Relaxed structures: Al5PAs3Sb

One point defect at a time was put into Al5PAs3Sb: As vacancy (site 2 of 3); Al interstitial. The perfect cell has 30 atoms. Its lattice was held, and the atoms relaxed.

A neutral As vacancy (site 2 of 3) in Al5PAs3Sb (Imm2), 30-atom cell, spin-polarized, relaxed in PBE (VASP):
29
Lattice="4.0926 4.0936 0 8.1853 -4.0936 0 2.0463 2.0468 -14.443" pbc="T T T"
Al 10.232 2.047 -14.265
Al 6.071 2.027 -14.216
Al 2.114 2.067 -14.216
As 12.312 2.018 -12.852
As 8.151 2.076 -12.852
As 4.093 2.047 -12.629
Al 8.185 0 -11.502
Al 8.043 3.983 -11.214
Al 4.235 4.204 -11.214
As 6.154 -0.018 -10.044
As 10.217 0.018 -10.044
Al 1.945 1.916 -8.857
Al 6.24 2.178 -8.857
Al 10.232 2.047 -8.585
As 4.093 2.047 -7.436
As 8.214 -2.072 -7.238
As 8.156 2.072 -7.238
Al 4.11 0.046 -5.869
Al 4.075 4.048 -5.869
Al 8.185 0 -5.824
P 2.046 0 -4.524
P 6.136 0.003 -4.504
P 10.234 -0.003 -4.504
Al 6.139 -2.047 -3.166
Al 2.048 2.048 -3.164
Al 6.138 2.046 -3.164
Sb 8.189 -2.055 -1.485
Sb 4.093 2.047 -1.457
Sb 8.181 2.055 -1.485

A neutral Al interstitial in Al5PAs3Sb (Imm2), 30-atom cell, relaxed in PBE (VASP):
31
Lattice="4.0926 4.0936 0 8.1853 -4.0936 0 2.0463 2.0468 -14.443" pbc="T T T"
Al 2.159 2.03 -14.224
Al 6.139 2.047 -14.221
Al 10.119 2.063 -14.224
As 12.278 2.047 -12.915
As 4.144 2.042 -12.783
As 8.134 2.052 -12.783
Al 8.176 -0.024 -11.427
Al 12.288 0.024 -11.427
Al 8.185 4.094 -11.372
As 6.148 -0.01 -10
As 10.232 0 -10.037
As 6.13 4.103 -10
Al 10.213 -2.037 -8.612
Al 6.139 2.047 -8.603
Al 10.25 2.037 -8.612
As 8.185 -2.047 -7.172
As 8.21 2.031 -7.223
As 4.068 2.063 -7.223
Al 4.093 0 -5.865
Al 8.224 0.012 -5.778
Al 12.24 -0.012 -5.778
P 6.136 0.094 -4.587
P 6.142 3.999 -4.587
P 10.232 0 -4.375
Al 6.114 -1.87 -3.292
Al 2.071 1.87 -3.292
Al 6.139 2.047 -3.239
Al 10.232 0 -1.604
Sb 8.185 -2.047 -1.532
Sb 4.124 2.009 -1.516
Sb 8.154 2.084 -1.516
